Relaxed structures: Hf2Ni2Al

Biaxial strain was applied to Hf2Ni2Al in the (001) plane. Positive strain is tensile. Indices refer to the conventional cell of the ordered crystal (P4/mbm). The atoms and the rest of the lattice relaxed, so that the only stress is the imposed one.

Hf2Ni2Al (P4/mbm), -0.8% biaxial strain in the (001) plane, relaxed in PBE (VASP):
{"group": "P4/mbm", "cell": {"a": 6.928, "c": 3.334}, "sites": [["Al", "2a", 0, 0, 0], ["Hf", "4h", 0.1702, 0.3298, 0.5], ["Ni", "4g", 0.1281, 0.6281, 0]]}

Hf2Ni2Al (P4/mbm), +0.8% biaxial strain in the (001) plane, relaxed in PBE (VASP):
{"group": "P4/mbm", "cell": {"a": 7.039, "c": 3.268}, "sites": [["Al", "2a", 0, 0, 0], ["Hf", "4h", 0.1702, 0.3298, 0.5], ["Ni", "4g", 0.1272, 0.6272, 0]]}

Hf2Ni2Al (P4/mbm), +1.6% biaxial strain in the (001) plane, relaxed in PBE (VASP):
{"group": "P4/mbm", "cell": {"a": 7.095, "c": 3.241}, "sites": [["Al", "2a", 0, 0, 0], ["Hf", "4h", 0.1701, 0.3299, 0.5], ["Ni", "4g", 0.1269, 0.6269, 0]]}

Hf2Ni2Al (P4/mbm), +1.6% biaxial strain in the (001) plane, other dimensions held, relaxed in PBE (VASP):
{"group": "P4/mbm", "cell": {"a": 7.095, "c": 3.299}, "sites": [["Al", "2a", 0, 0, 0], ["Hf", "4h", 0.1695, 0.3305, 0.5], ["Ni", "4g", 0.1272, 0.6272, 0]]}
